Trigonal Ca3MgC4N8 from first principles

This crystal was derived from MgCN2 (R-3m) by replacing 75% of the Mg by Zn in an ordered pattern, then replacing Zn by Ca.

We optimised the atoms and lattice with plane-wave r2SCAN in our DFT code, keeping the symmetry. For comparison we relaxed it with the hybrid HSE06 (our DFT code) and PBEsol (our DFT code).

Computing times, on virtual CPUs of a shared AMD EPYC server
Method | k-points | One run
r2SCAN (our DFT code) | 6×6×6 | 64 s on 1 CPU
r2SCAN (VASP) | 6×6×6 | not given
PBEsol (our DFT code) | 6×6×6 | 36 s on 1 CPU
LAK (VASP) | 6×6×6 | not given
HSE06 (our DFT code) | 6×6×6 | 63 s on 6 CPUs
One run is the wall time to compute the 16-atom cell from scratch, at fixed geometry with those k-points, plus any analysis of its bands, orbitals and charges, which differs between methods.

The formation energy's elemental references include diamond-cubic C.

The crystal is trigonal (R-3m). Its primitive cell in POSCAR format:
Ca3MgC4N8
1.0
-3.583 2.0686 -4.8553
3.583 2.0686 -4.8553
0 -4.1373 -4.8553
C N Ca Mg
4 8 3 1
Direct
0.5 0 0
0.5 0.5 0.5
0 0 0.5
0 0.5 0
0.1072 0.572 0.072
0.0839 0.0839 0.5839
0.572 0.572 0.6072
0.572 0.1072 0.072
0.428 0.8928 0.928
0.428 0.428 0.3928
0.9161 0.9161 0.4161
0.8928 0.428 0.928
0 0 0
0 0.5 0.5
0.5 0 0.5
0.5 0.5 0

Property | Method and value
Band gap (eV) | r2SCAN gives 4.00, HSE06 gives 4.80, PBEsol gives 3.52
Formation energy (eV/atom) | r2SCAN gives −0.965, HSE06 gives −0.825, PBEsol gives −0.847
Volume per atom (Å³) | r2SCAN gives 13.50, HSE06 gives 13.60, PBEsol gives 13.33
Bulk modulus (GPa) | r2SCAN gives 81, HSE06 gives 78, PBEsol gives 79
Harmonic-mean electron mass (m_e) | r2SCAN gives 0.590, HSE06 gives 0.588, PBEsol gives 0.600
Harmonic-mean hole mass (m_e) | r2SCAN gives 0.92, HSE06 gives 0.90, PBEsol gives 0.88

In r2SCAN the gap is indirect; the valence edge is mainly N p.

At 0 K, PBEsol finds no imaginary vibration at the zone centre.